Relaxed structures: Mg2NiSi

Films of Mg2NiSi with (11-20) faces were cut to different thicknesses. Each has the bulk's composition, and bare surfaces. Indices refer to the conventional cell of the ordered crystal (P63/mmc). The in-plane lattice was held at the bulk's, and all atoms relaxed.

The (11-20) surface of Mg2NiSi (P63/mmc), 4.1 Å film, relaxed in r2SCAN:
16
Lattice="8.5812 0 0 0 7.0931 0 0 0 15.0464" pbc="T T F"
Mg 0.558 1.424 6.269
Mg 3.733 1.424 6.269
Mg 4.848 5.67 6.269
Mg 8.023 5.67 6.269
Si 6.436 3.064 6.6
Si 2.145 4.029 6.6
Ni 6.436 0.884 6.746
Ni 2.145 6.209 6.746
Ni 2.145 2.662 8.301
Ni 6.436 4.431 8.301
Si 2.145 0.482 8.446
Si 6.436 6.611 8.446
Mg 4.848 2.123 8.777
Mg 8.023 2.123 8.777
Mg 0.558 4.97 8.777
Mg 3.733 4.97 8.777

The (11-20) surface of Mg2NiSi (P63/mmc), 4.1 Å film, relaxed in PBEsol:
16
Lattice="8.5241 0 0 0 7.0889 0 0 0 15.0464" pbc="T T F"
Mg 0.546 1.438 6.259
Mg 3.716 1.438 6.259
Mg 4.808 5.651 6.259
Mg 7.978 5.651 6.259
Si 6.393 3.059 6.599
Si 2.131 4.03 6.599
Ni 6.393 0.874 6.734
Ni 2.131 6.215 6.734
Ni 2.131 2.671 8.312
Ni 6.393 4.418 8.312
Si 2.131 0.485 8.447
Si 6.393 6.604 8.447
Mg 4.808 2.106 8.787
Mg 7.978 2.106 8.787
Mg 0.546 4.983 8.787
Mg 3.716 4.983 8.787

The (11-20) surface of Mg2NiSi (P63/mmc), 6.1 Å film, relaxed in r2SCAN:
24
Lattice="8.5812 0 0 0 7.0931 0 0 0 17.0928" pbc="T T F"
Mg 0.656 1.331 6.178
Mg 3.634 1.331 6.178
Mg 4.947 5.762 6.178
Mg 7.925 5.762 6.178
Si 6.436 3.279 6.585
Si 2.145 3.814 6.585
Ni 6.436 1.02 6.687
Ni 2.145 6.073 6.687
Si 2.145 0.264 8.546
Mg 4.923 2.199 8.546
Mg 7.949 2.199 8.546
Ni 2.145 2.559 8.546
Ni 6.436 4.534 8.546
Mg 0.632 4.894 8.546
Mg 3.658 4.894 8.546
Si 6.436 6.829 8.546
Ni 6.436 1.02 10.405
Ni 2.145 6.073 10.405
Si 6.436 3.279 10.508
Si 2.145 3.814 10.508
Mg 0.656 1.331 10.915
Mg 3.634 1.331 10.915
Mg 4.947 5.762 10.915
Mg 7.925 5.762 10.915

The (11-20) surface of Mg2NiSi (P63/mmc), 6.1 Å film, relaxed in PBEsol:
24
Lattice="8.5241 0 0 0 7.0889 0 0 0 17.0928" pbc="T T F"
Mg 0.638 1.341 6.164
Mg 3.624 1.341 6.164
Mg 4.9 5.748 6.164
Mg 7.886 5.748 6.164
Si 6.393 3.268 6.582
Si 2.131 3.821 6.582
Ni 6.393 1.006 6.687
Ni 2.131 6.083 6.687
Si 2.131 0.286 8.546
Mg 4.872 2.184 8.546
Mg 7.914 2.184 8.546
Ni 2.131 2.576 8.546
Ni 6.393 4.513 8.546
Mg 0.61 4.905 8.546
Mg 3.652 4.905 8.546
Si 6.393 6.803 8.546
Ni 6.393 1.006 10.405
Ni 2.131 6.083 10.405
Si 6.393 3.268 10.511
Si 2.131 3.821 10.511
Mg 0.638 1.341 10.928
Mg 3.624 1.341 10.928
Mg 4.9 5.748 10.928
Mg 7.886 5.748 10.928

The (11-20) surface of Mg2NiSi (P63/mmc), 8.2 Å film, relaxed in r2SCAN:
32
Lattice="8.5812 0 0 0 7.0931 0 0 0 19.1392" pbc="T T F"
Mg 0.665 1.322 6.221
Mg 3.626 1.322 6.221
Mg 4.956 5.771 6.221
Mg 7.916 5.771 6.221
Si 6.436 3.365 6.546
Si 2.145 3.728 6.546
Ni 6.436 1.097 6.66
Ni 2.145 5.996 6.66
Si 2.145 0.156 8.494
Mg 5.009 2.297 8.526
Mg 7.863 2.297 8.526
Mg 0.718 4.796 8.526
Mg 3.573 4.796 8.526
Si 6.436 6.937 8.494
Ni 2.145 2.479 8.594
Ni 6.436 4.614 8.594
Ni 6.436 1.067 10.545
Ni 2.145 6.026 10.545
Mg 0.718 1.249 10.613
Mg 3.573 1.249 10.613
Si 6.436 3.391 10.645
Si 2.145 3.703 10.645
Mg 5.009 5.844 10.613
Mg 7.863 5.844 10.613
Ni 2.145 2.449 12.479
Ni 6.436 4.644 12.479
Si 2.145 0.182 12.594
Si 6.436 6.912 12.594
Mg 4.956 2.224 12.918
Mg 7.916 2.224 12.918
Mg 0.665 4.869 12.918
Mg 3.626 4.869 12.918

The (11-20) surface of Mg2NiSi (P63/mmc), 8.2 Å film, relaxed in PBEsol:
32
Lattice="8.5241 0 0 0 7.0889 0 0 0 19.1392" pbc="T T F"
Mg 0.65 1.324 6.205
Mg 3.612 1.324 6.205
Mg 4.912 5.765 6.205
Mg 7.874 5.765 6.205
Si 6.393 3.361 6.545
Si 2.131 3.728 6.545
Ni 6.393 1.089 6.657
Ni 2.131 6 6.657
Si 2.131 0.168 8.495
Mg 4.958 2.287 8.519
Mg 7.828 2.287 8.519
Mg 0.696 4.802 8.519
Mg 3.566 4.802 8.519
Si 6.393 6.921 8.495
Ni 2.131 2.49 8.596
Ni 6.393 4.599 8.596
Ni 6.393 1.055 10.543
Ni 2.131 6.034 10.543
Mg 0.696 1.257 10.62
Mg 3.566 1.257 10.62
Si 6.393 3.377 10.644
Si 2.131 3.712 10.644
Mg 4.958 5.832 10.62
Mg 7.828 5.832 10.62
Ni 2.131 2.455 12.483
Ni 6.393 4.634 12.483
Si 2.131 0.184 12.594
Si 6.393 6.905 12.594
Mg 4.912 2.221 12.934
Mg 7.874 2.221 12.934
Mg 0.65 4.868 12.934
Mg 3.612 4.868 12.934

The (11-20) surface of Mg2NiSi (P63/mmc), 10.2 Å film, relaxed in r2SCAN:
40
Lattice="8.5812 0 0 0 7.0931 0 0 0 21.1856" pbc="T T F"
Mg 0.658 1.327 6.204
Mg 3.632 1.327 6.204
Mg 4.949 5.766 6.204
Mg 7.923 5.766 6.204
Si 6.436 3.358 6.526
Si 2.145 3.735 6.526
Ni 6.436 1.11 6.648
Ni 2.145 5.983 6.648
Si 2.145 0.139 8.483
Mg 5.01 2.295 8.528
Mg 7.862 2.295 8.528
Mg 0.719 4.798 8.528
Mg 3.572 4.798 8.528
Si 6.436 6.954 8.483
Ni 2.145 2.454 8.576
Ni 6.436 4.639 8.576
Ni 6.436 1.114 10.593
Mg 0.765 1.198 10.593
Mg 3.525 1.198 10.593
Si 6.436 3.473 10.593
Si 2.145 3.62 10.593
Mg 5.056 5.895 10.593
Mg 7.816 5.895 10.593
Ni 2.145 5.979 10.593
Ni 2.145 2.454 12.61
Ni 6.436 4.639 12.61
Si 2.145 0.139 12.703
Mg 5.01 2.295 12.657
Mg 7.862 2.295 12.657
Mg 0.719 4.798 12.657
Mg 3.572 4.798 12.657
Si 6.436 6.954 12.703
Ni 6.436 1.11 14.538
Ni 2.145 5.983 14.538
Si 6.436 3.358 14.66
Si 2.145 3.735 14.66
Mg 0.658 1.327 14.982
Mg 3.632 1.327 14.982
Mg 4.949 5.766 14.982
Mg 7.923 5.766 14.982

The (11-20) surface of Mg2NiSi (P63/mmc), 10.2 Å film, relaxed in PBEsol:
40
Lattice="8.5241 0 0 0 7.0889 0 0 0 21.1856" pbc="T T F"
Mg 0.642 1.328 6.189
Mg 3.62 1.328 6.189
Mg 4.904 5.761 6.189
Mg 7.882 5.761 6.189
Si 6.393 3.356 6.525
Si 2.131 3.733 6.525
Ni 6.393 1.104 6.643
Ni 2.131 5.985 6.643
Si 2.131 0.145 8.484
Mg 4.96 2.288 8.522
Mg 7.826 2.288 8.522
Mg 0.698 4.801 8.522
Mg 3.564 4.801 8.522
Si 6.393 6.944 8.484
Ni 2.131 2.46 8.574
Ni 6.393 4.628 8.574
Ni 6.393 1.107 10.593
Mg 0.747 1.201 10.593
Mg 3.515 1.201 10.593
Si 6.393 3.462 10.593
Si 2.131 3.626 10.593
Mg 5.009 5.888 10.593
Mg 7.777 5.888 10.593
Ni 2.131 5.982 10.593
Ni 2.131 2.46 12.612
Ni 6.393 4.628 12.612
Si 2.131 0.145 12.701
Mg 4.96 2.288 12.663
Mg 7.826 2.288 12.663
Mg 0.698 4.801 12.663
Mg 3.564 4.801 12.663
Si 6.393 6.944 12.701
Ni 6.393 1.104 14.543
Ni 2.131 5.985 14.543
Si 6.393 3.356 14.661
Si 2.131 3.733 14.661
Mg 0.642 1.328 14.996
Mg 3.62 1.328 14.996
Mg 4.904 5.761 14.996
Mg 7.882 5.761 14.996
